Crystal record: ErNdNiP2 (P63mc)

The starting structure is that of Er2NiAs2 (P63mc), with the Er on one of its sites replaced by Nd, and As replaced by P.

Method
VASP relaxed the atoms and the lattice in PBE, with PBE PAW potentials (P, Ni_pv, Nd_3, Er_3), a 520 eV cutoff, Gaussian smearing of 0.1 eV and 8×8×2 k-points along the computed cell's own vectors. The spins are collinear and spin–orbit coupling is left out, so no moment has an orbital part. An atom's moment is the part within a sphere round it, so the atoms' moments needn't add up to the cell's.

Computing times, on virtual CPUs of a shared server
Method | k-points | Work | Runs | Total CPU time
PBE (VASP) | 8×8×2 | 1 cell of 10 atoms, relaxed | 7 | 5.8 h
A total includes any relaxation, mostly from another method's geometry, and further runs for band edges, spin states, other properties or references, whose cells and meshes can differ.

The 4f electrons of Nd are frozen in the core, as in Nd³⁺, so no computed moment includes theirs. By Hund's rules the free ion has 3.27 μB, from spin and orbit together, and a crystal's field can lower that. The 4f electrons of Er are frozen in the core, as in Er³⁺, so no computed moment includes theirs. By Hund's rules the free ion has 9 μB, from spin and orbit together, and a crystal's field can lower that. The PBE formation energy is against the pure elements, each relaxed by the same method, and has no fitted corrections. In a test on known compounds, such values lay typically 0.05 eV per atom from measured enthalpies, and over 0.18 in one case of ten. It doesn't show whether the crystal is stable against other compounds.

Results
Net spin moment of the 10-atom cell, without the 4f electrons of Nd and Er: PBE gives 0.00 μB
Formation energy: PBE gives −1.347 eV/atom
Volume: PBE gives 19.80 Å³ per atom

In PBE the state given has no atom with a moment of 0.1 μB or more, and no gap or one of under 0.1 eV. Its spins started with sizes of 1.5 μB on Ni. The crystal was first relaxed from a start with parallel spins, and two other patterns of signs were then tried at that geometry. Both ended with much the same moments as the first. An order that wasn't tried may lie lower. The relaxation kept the symmetry of the atoms and their starting spins. Any distortions of under 0.02 Å were then averaged out.

Structure
The crystal is hexagonal (P63mc). Its 10-atom cell in fractional coordinates:
a, b, c = 3.986, 3.986, 14.394 Å; α, β, γ = 90°, 90°, 120°
P 0.3333 0.6667 0.4844
P 0.6667 0.3333 0.9844
P 0 0 0.2455
P 0 0 0.7455
Ni 0 0 0.4774
Ni 0 0 0.9774
Nd 0.3333 0.6667 0.1233
Nd 0.6667 0.3333 0.6233
Er 0.3333 0.6667 0.8538
Er 0.6667 0.3333 0.3538

Spin moments in μB, without the 4f electrons of Nd and Er, in the same order of atoms:
PBE: 0.00 0.00 0.00 0.00 0.00 0.00 0.00 0.00 0.00 0.00